Computed properties of CsRbZnTe (F-43m)

CsRbZnTe was modelled from CsRbHgTe (F-43m) by replacing Hg by Zn.

How was it computed?
r2SCAN: meta-GGA DFT (our DFT code), gave the structure
HSE06: hybrid DFT (our DFT code), at the r2SCAN geometry
PBEsol: plane-wave DFT (our DFT code), relaxed for itself
PET-OMat-S: machine-learned potential, relaxed for itself

Computing times, on virtual CPUs of a shared AMD EPYC server
Method | k-points | One run
r2SCAN (our DFT code) | 6×6×6 | 48 s on 1 CPU
PBEsol (our DFT code) | 6×6×6 | 35 s on 1 CPU
r2SCAN+D3(BJ)-ATM (our DFT code) | 6×6×6 | 19 s on 1 CPU
TASK (VASP) | 6×6×6 | not given
revM11 (VASP) | 3×3×3 | not given
HSE06 (our DFT code) | 3×3×3 | 34 s on 1 CPU
PET-OMat-S | n/a | under 1 s on 1 CPU
One run is the wall time to compute the 4-atom cell from scratch, at fixed geometry with those k-points, plus any analysis of its bands, orbitals and charges, which differs between methods.

Spin-orbit coupling is left out of the properties listed below, though the crystal holds Te.

What does the calculation predict?
Property | Method and value
Band gap (eV) | r2SCAN gives 2.06, HSE06 gives 2.38, PBEsol gives 1.71
Formation energy (eV/atom) | r2SCAN gives −0.640, PBEsol gives −0.479, PET-OMat-S gives −0.553
Volume per atom (Å³) | r2SCAN gives 42.73, PBEsol gives 39.83, PET-OMat-S gives 44.01
Bulk modulus (GPa) | PBEsol gives 14
Harmonic-mean electron mass (m_e) | r2SCAN gives 0.378, PBEsol gives 0.329
Harmonic-mean hole mass (m_e) | r2SCAN gives 0.85, PBEsol gives 0.79
Mean electronic permittivity | r2SCAN gives 5.75, PBEsol gives 6.80

In r2SCAN the gap is indirect; the valence edge is mainly Te p. revM11 typically makes a semiconductor's gap 4.3 eV too wide. The hybrid revM11 in the program VASP disagrees on the band gap, giving 6.60 eV.

What is known of its stability?
At 0 K, r2SCAN finds no imaginary vibration at the zone centre, though PET-OMat-S finds a vibration that is very soft or unstable.

Where are the atoms?
The crystal is cubic (F-43m). Its primitive cell in POSCAR format:
CsRbZnTe
1.0
4.4049 0 4.4049
0 -4.4049 4.4049
4.4049 -4.4049 0
Rb Te Cs Zn
1 1 1 1
Direct
0.5 0.5 0.5
0.75 0.75 0.75
0 0 0
0.25 0.25 0.25